Crystal record: Sc4Te7Se (P1)

This crystal was built from ScSe2 (C2/m) by replacing 87.5% of the Se by Te in an ordered pattern.

How was it computed?
Structure relaxed by r2SCAN in a DFT program. Relaxed separately: PBEsol and the machine-learned potential PET-OMat-S.

Computing times, on virtual CPUs of a shared AMD EPYC server
Method | k-points | One run
r2SCAN | 5×5×4 | 2.2 min on 2 CPUs
PBEsol | 5×5×4 | 2.5 min on 1 CPU
HSE06 | 5×5×4 | 3 min on 8 CPUs
PET-OMat-S | n/a | under 1 s on 1 CPU
One run is the wall time to compute the 12-atom cell from scratch, at fixed geometry with those k-points, plus any analysis of its bands, orbitals and charges, which differs between methods.

The density of states is a broadened average over interpolated bands, and can be 20% or more from the value at the Fermi level itself.

What does the calculation predict?
Formation energy (eV/atom): r2SCAN gives −1.207, PBEsol gives −1.017, PET-OMat-S gives −1.020
Volume per atom (Å³): r2SCAN gives 30.31, PBEsol gives 28.03, PET-OMat-S gives 30.36
Bulk modulus (GPa): PET-OMat-S gives 29
Density of states within 0.4 eV of E_F (states/eV per atom): r2SCAN gives 0.11, PBEsol gives 0.23

It has no band gap in r2SCAN, and the states at the Fermi level are mainly Sc d and Te p.

What is known of its stability?
At 0 K, r2SCAN finds no imaginary vibration at the zone centre. Its r2SCAN energy of mixing from ScSe2 and ScTe2 in the C2/m structure is +20 meV/atom.

Where are the atoms?
The crystal is triclinic (P1). Its primitive cell in fractional coordinates:
a, b, c = 7.14, 7.133, 7.94 Å; α, β, γ = 106.1°, 91.29°, 109.33°
Sc 0.0155 0.7944 0.649
Sc 0.5289 0.308 0.6477
Sc 0.4794 0.6996 0.3602
Sc 0.9829 0.1994 0.3597
Te 0.2713 0.547 0.6384
Te 0.7719 0.0477 0.636
Te 0.2316 0.9536 0.37
Te 0.7301 0.4505 0.3623
Te 0.1563 0.3894 0.089
Te 0.6683 0.8731 0.0804
Te 0.3385 0.118 0.9151
Se 0.8253 0.6194 0.8923